Ta5Ti3C8 (R3m)

The starting structure is that of TaC (Fm-3m), with 3/8 of the Ta replaced by Ti in one ordered arrangement.

Our DFT code relaxed the cell in r2SCAN, with our DFT code's soft PAW datasets, plane waves to 500 eV, Gaussian smearing of 0.1 eV. That geometry also served for the hybrid HSE06 (our DFT code). A copy was also relaxed with PBEsol (our DFT code) and the machine-learned potential MACE-MPA-0.

Computing times, on virtual CPUs of a shared AMD EPYC server
Method | k-points | One run
r2SCAN (our DFT code) | 12×12×12 | 2.9 min on 4 CPUs
r2SCAN (VASP) | 12×12×12 | not given
PBEsol (our DFT code) | 12×12×12 | 3.1 min on 2 CPUs
r2SCAN+SOC (our DFT code) | 12×12×12 | 2.7 min on 8 CPUs
HSE06 (our DFT code) | 11×11×11 | 2.2 min on 16 CPUs
MACE-MPA-0 | n/a | under 1 s on 1 CPU
One run is the wall time to compute the 16-atom cell from scratch, at fixed geometry with those k-points, plus any analysis of its bands, orbitals and charges, which differs between methods.

The formation energy's elemental references include diamond-cubic C. HSE06 tends to make a metal's bands too wide and its moments too large, so a GGA is often nearer to measurement. The density of states is a broadened average over interpolated bands, and can be 20% or more from the value at the Fermi level itself.

The crystal is trigonal (R3m). Its primitive cell in POSCAR format:
Ta5Ti3C8
1.0
1.5634 2.708 0
-1.5634 2.708 0
0 -1.8053 20.3549
C Ti Ta
8 3 5
Direct
0.6886 0.6886 0.0658
0.0629 0.0629 0.1888
0.438 0.438 0.314
0.8121 0.8121 0.4363
0.1862 0.1862 0.5587
0.5616 0.5616 0.6848
0.9374 0.9374 0.8122
0.3131 0.3131 0.9394
0.3757 0.3757 0.1271
0.1255 0.1255 0.3766
0.4988 0.4988 0.4963
0.0012 0.0012 0.0037
0.7505 0.7505 0.2515
0.8735 0.8735 0.6206
0.2496 0.2496 0.7488
0.6251 0.6251 0.8754

At 0 K, MACE-MPA-0 finds no imaginary vibration in a supercell of 64 atoms.

Property | Method and value
Formation energy (eV/atom) | r2SCAN gives −0.885, PBEsol gives −0.802, MACE-MPA-0 gives −0.763
Bulk modulus (GPa) | MACE-MPA-0 gives 329
Density of states within 0.4 eV of E_F (states/eV per atom) | r2SCAN gives 0.28, PBEsol gives 0.29, HSE06 gives 0.24